Hexagonal SrSnTe3 from first principles

SrSnTe3 was derived from SrTiS3 (P63/mmc) by replacing Ti by Sn, then replacing S by Te.

Method
Structure relaxed by PBEsol in the program VASP. Relaxed separately: PBE (GPAW).

Computing times, on virtual CPUs of a shared Intel Xeon (Granite Rapids) server
Method | k-points | One run
PBEsol (VASP) | 6×6×5 | not given
PBE (GPAW) | 6×6×5 | 3.7 min on 8 CPUs
rSCAN (VASP) | 6×6×5 | not given
HSE03 (our DFT code) | 3×3×3 | not given
One run is the wall time to compute the 10-atom cell from scratch, at fixed geometry with those k-points, plus any analysis of its bands, orbitals and charges, which differs between methods.

A machine-learned potential finds that this structure, once disturbed, distorts and gains at least 153 meV per atom. The density of states is a broadened average over interpolated bands, and can be 20% or more from the value at the Fermi level itself.

Properties
Formation energy (eV/atom): PBEsol gives −0.540, PBE gives −0.523
Volume per atom (Å³): PBEsol gives 32.83, PBE gives 34.57
Density of states at E_F (states/eV per atom): PBEsol gives 0.69, PBE gives 0.74

It has no band gap in PBEsol, and the states at the Fermi level are mainly Te p. The machine-learned potential MACE-MPA-0 has no result, as it relaxes the crystal to another structure.

Stability
At 0 K, PBEsol in our DFT code finds it unstable, with imaginary vibration at the zone centre (down to 50i cm⁻¹).

Structure
The crystal is hexagonal (P63/mmc). Its primitive cell in extended XYZ format, in Å:
10
Lattice="7.7307 0 0 -3.8653 6.6949 0 0 0 6.3427" pbc="T T T"
Te 3.865 4.145 4.757
Te 2.208 1.275 4.757
Te 5.522 1.275 4.757
Te 0 2.55 1.586
Te 1.657 5.42 1.586
Te -1.657 5.42 1.586
Sn 0 0 0
Sn 0 0 3.171
Sr 3.865 2.232 1.586
Sr 0 4.463 4.757